Relaxed structures: Cs2TaOCl5

One point defect at a time was put into Cs2TaOCl5: Cs interstitial; Ar interstitial; Cu interstitial. The perfect cell has 36 atoms. Its lattice was held, and the atoms relaxed.

A neutral Cs interstitial in Cs2TaOCl5 (I4mm), 36-atom cell, spin-polarized, relaxed in r2SCAN:
37
Lattice="7.1065 -7.1065 0 -7.1065 -7.1065 0 0 -7.1065 -10.8471" pbc="T T T"
Cs -0.252 -11.231 -10.709
Cs 0.008 -17.572 -10.599
Cs 3.099 -14.382 -10.637
Cs -3.294 -14.131 -10.461
O -6.772 -13.91 -10.083
O -0.1 -14.284 -9.846
Cl -1.607 -8.746 -8.443
Ta 0.085 -7.016 -8.37
Cl 5.388 -12.508 -8.258
Cl 1.72 -8.769 -8.151
Ta -0.058 -14.279 -8.088
Cl 1.624 -12.502 -8.009
Cl -1.772 -15.999 -7.908
Cl 1.674 -15.951 -7.856
Cl -1.769 -12.561 -7.847
Cl -5.398 -12.434 -7.834
Cl -0.133 -7.166 -5.752
Cs 3.572 -13.855 -5.577
Cl -0.026 -14.267 -5.458
Cs 0.014 -10.604 -5.535
Cs 6.689 -10.833 -5.397
Cs 3.472 -7.321 -5.378
O 3.456 -10.671 -4.644
O -2.589 -11.748 -4.425
Cl -4.67 -9.546 -4.121
Ta -3.224 -11.103 -2.95
Ta 3.347 -10.667 -2.899
Cl 1.464 -12.139 -2.764
Cl 1.948 -5.419 -2.773
Cl -1.69 -9.292 -2.694
Cl 1.77 -8.865 -2.652
Cl 5.116 -9.054 -2.603
Cl -2.164 -5.415 -2.635
Cs -6.312 -7.929 -1.83
Cl -1.881 -12.586 -1.617
Cl -4.123 -10.229 -0.578
Cl 3.388 -10.747 -0.227

A neutral Cs interstitial in Cs2TaOCl5 (I4mm), 36-atom cell, spin-polarized, relaxed in PBEsol:
37
Lattice="7.0059 -7.0059 0 -7.0059 -7.0059 0 0 -7.0059 -10.7298" pbc="T T T"
Cs -0.264 -11.099 -10.638
Cs 0.004 -17.361 -10.478
Cs 3.061 -14.202 -10.524
Cs -3.293 -13.932 -10.293
O -6.598 -13.68 -9.976
O -0.105 -14.092 -9.771
Cl -1.571 -8.637 -8.375
Ta 0.11 -6.91 -8.262
Cl 5.312 -12.311 -8.162
Ta -0.054 -14.079 -8.006
Cl 1.735 -8.657 -8.013
Cl 1.606 -12.314 -7.948
Cl -1.746 -15.783 -7.811
Cl 1.669 -15.729 -7.781
Cl -1.744 -12.373 -7.772
Cl -5.288 -12.227 -7.692
Cl -0.139 -7.062 -5.671
Cs 3.526 -13.648 -5.551
Cs -0.021 -10.435 -5.497
Cl -0.013 -14.057 -5.417
Cs 6.611 -10.696 -5.329
Cs 3.425 -7.202 -5.307
O 3.416 -10.542 -4.628
O -2.545 -11.589 -4.389
Cl -4.607 -9.371 -4.077
Ta -3.186 -10.935 -2.907
Ta 3.283 -10.533 -2.877
Cl 1.356 -11.92 -2.759
Cl 1.886 -5.339 -2.739
Cl -1.631 -9.158 -2.638
Cl 5.091 -8.981 -2.578
Cl 1.77 -8.701 -2.632
Cl -2.201 -5.412 -2.597
Cs -6.217 -7.783 -1.808
Cl -1.87 -12.429 -1.569
Cl -4.094 -10.059 -0.572
Cl 3.325 -10.605 -0.234

A neutral Ar interstitial in Cs2TaOCl5 (I4mm), 36-atom cell, relaxed in r2SCAN:
37
Lattice="7.1065 -7.1065 0 -7.1065 -7.1065 0 0 -7.1065 -10.8471" pbc="T T T"
Cs 0.002 -17.773 -10.726
Cs 3.56 -14.215 -10.726
O 0.058 -7.164 -10.019
O 0.644 -14.857 -9.771
Cl -1.428 -12.785 -8.412
Ta 0.042 -7.148 -8.274
Ta 0.275 -14.488 -8.118
Cl -5.362 -12.561 -8.074
Cl 5.46 -12.566 -8.054
Cl -1.652 -8.851 -8.074
Cl 1.741 -8.847 -8.066
Cl -1.536 -16.07 -7.954
Cl 1.857 -12.677 -7.954
Cl 1.931 -16.144 -7.528
Cl 0.052 -7.158 -5.648
Cs -3.512 -14.174 -5.463
Cl 0.017 -14.23 -5.542
Cs -0.039 -10.701 -5.463
Cs -3.486 -7.184 -5.324
Cs 0.077 -3.62 -5.324
O 3.065 -10.171 -4.68
O -3.485 -10.728 -4.649
Cl -2.119 -4.987 -3.176
Ta 3.299 -10.405 -2.975
Ta -3.517 -10.695 -2.911
Cl -5.234 -8.979 -2.75
Cl 1.701 -12.194 -2.737
Cl -1.858 -8.984 -2.697
Cl 5.087 -8.807 -2.737
Cl 1.877 -5.248 -2.697
Cl -1.841 -12.372 -2.614
Cl 1.666 -8.773 -2.384
Ar -0.586 -6.52 -1.007
Cl 3.589 -10.696 -0.335
Cl -3.581 -10.632 -0.255
Cs -3.853 -7.091 -0.032
Cs -0.015 -3.253 -0.032

A neutral Ar interstitial in Cs2TaOCl5 (I4mm), 36-atom cell, relaxed in PBEsol:
37
Lattice="7.0059 -7.0059 0 -7.0059 -7.0059 0 0 -7.0059 -10.7298" pbc="T T T"
Cs -0.006 -17.513 -10.611
Cs 3.501 -14.005 -10.611
O 0.066 -7.072 -9.947
O 0.668 -14.68 -9.676
Cl -1.405 -12.606 -8.32
Ta 0.044 -7.05 -8.192
Ta 0.285 -14.297 -8.018
Cl -5.268 -12.372 -7.992
Cl 5.37 -12.376 -7.973
Cl -1.64 -8.744 -7.992
Cl 1.734 -8.739 -7.983
Cl -1.512 -15.873 -7.848
Cl 1.861 -12.5 -7.848
Cl 1.93 -15.942 -7.412
Cl 0.056 -7.061 -5.594
Cl 0.024 -14.036 -5.467
Cs -3.457 -13.979 -5.415
Cs -0.033 -10.554 -5.415
Cs -3.426 -7.093 -5.267
Cs 0.087 -3.58 -5.267
O -3.409 -10.603 -4.625
O 2.979 -9.985 -4.647
Cl -2.09 -4.916 -3.167
Ta -3.458 -10.553 -2.878
Ta 3.236 -10.241 -2.938
Cl 1.652 -12.026 -2.705
Cl -5.169 -8.843 -2.741
Cl -1.816 -8.84 -2.664
Cl 5.02 -8.658 -2.705
Cl 1.835 -5.19 -2.664
Cl -1.794 -12.217 -2.553
Cl 1.617 -8.623 -2.319
Ar -0.617 -6.389 -0.951
Cl -3.542 -10.47 -0.251
Cl 3.54 -10.546 -0.334
Cs -3.845 -6.983 -0.051
Cs -0.022 -3.161 -0.051

A neutral Cu interstitial in Cs2TaOCl5 (I4mm), 36-atom cell, relaxed in r2SCAN:
37
Lattice="7.1065 -7.1065 0 -7.1065 -7.1065 0 0 -7.1065 -10.8471" pbc="T T T"
Cs 0.024 -17.918 -10.79
Cs 3.705 -14.237 -10.79
Cs -3.89 -14.31 -10.675
Cs 0.097 -10.323 -10.675
O -0.125 -14.088 -10.254
O 0.044 -7.15 -9.926
Ta -0.042 -14.171 -8.456
Cl 1.66 -15.873 -8.327
Cl -1.715 -15.887 -8.239
Cl -1.733 -12.48 -8.172
Cl 1.674 -12.497 -8.239
Ta -0.017 -7.089 -8.177
Cl -5.423 -12.482 -7.982
Cl 5.388 -12.495 -8.037
Cl -1.731 -8.79 -7.982
Cl 1.691 -8.798 -7.893
Cl -0.001 -14.212 -5.873
Cl -0.028 -7.079 -5.556
Cs 3.522 -14.189 -5.398
Cs -3.525 -14.118 -5.365
Cs -0.094 -10.688 -5.365
Cs 7.083 -10.629 -5.398
O -3.464 -10.749 -4.571
O 3.808 -10.915 -4.549
Ta -3.503 -10.71 -2.83
Ta 3.618 -10.724 -2.828
Cl -5.211 -9.002 -2.682
Cl 1.937 -9.043 -2.748
Cl -1.661 -5.446 -2.668
Cl -1.794 -12.419 -2.592
Cl 1.928 -12.443 -2.626
Cl -1.794 -9.003 -2.579
Cl 5.337 -9.034 -2.626
Cl 1.896 -5.313 -2.579
Cu -0.737 -6.369 -0.998
Cl -3.524 -10.689 -0.187
Cl -3.403 -3.703 -0.242

A neutral Cu interstitial in Cs2TaOCl5 (I4mm), 36-atom cell, relaxed in PBEsol:
37
Lattice="7.0059 -7.0059 0 -7.0059 -7.0059 0 0 -7.0059 -10.7298" pbc="T T T"
Cs 0.023 -17.675 -10.672
Cs 3.664 -14.035 -10.672
Cs -3.831 -14.115 -10.547
Cs 0.104 -10.181 -10.547
O -0.151 -13.861 -10.154
O 0.059 -7.065 -9.85
Ta -0.049 -13.963 -8.351
Cl 1.645 -15.657 -8.248
Cl -1.707 -15.675 -8.135
Cl 1.664 -12.304 -8.135
Ta -0.014 -6.992 -8.092
Cl -1.729 -12.283 -8.047
Cl 5.299 -12.305 -7.963
Cl -5.333 -12.288 -7.895
Cl -1.723 -8.679 -7.895
Cl 1.683 -8.689 -7.792
Cl 0 -14.012 -5.798
Cl -0.032 -6.974 -5.497
Cs 3.472 -13.968 -5.35
Cs -3.488 -13.883 -5.303
Cs -0.129 -10.524 -5.303
Cs 6.962 -10.478 -5.35
O 3.771 -10.777 -4.537
O -3.401 -10.611 -4.535
Ta -3.449 -10.563 -2.784
Ta 3.569 -10.575 -2.809
Cl 1.897 -8.903 -2.728
Cl -1.627 -5.379 -2.693
Cl 1.888 -12.281 -2.597
Cl -5.147 -8.865 -2.64
Cl 5.275 -8.894 -2.597
Cl -1.748 -12.263 -2.542
Cl -1.745 -8.868 -2.53
Cl 1.862 -5.26 -2.53
Cu -0.74 -6.266 -1.013
Cl -3.326 -3.68 -0.251
Cl -3.469 -10.543 -0.167
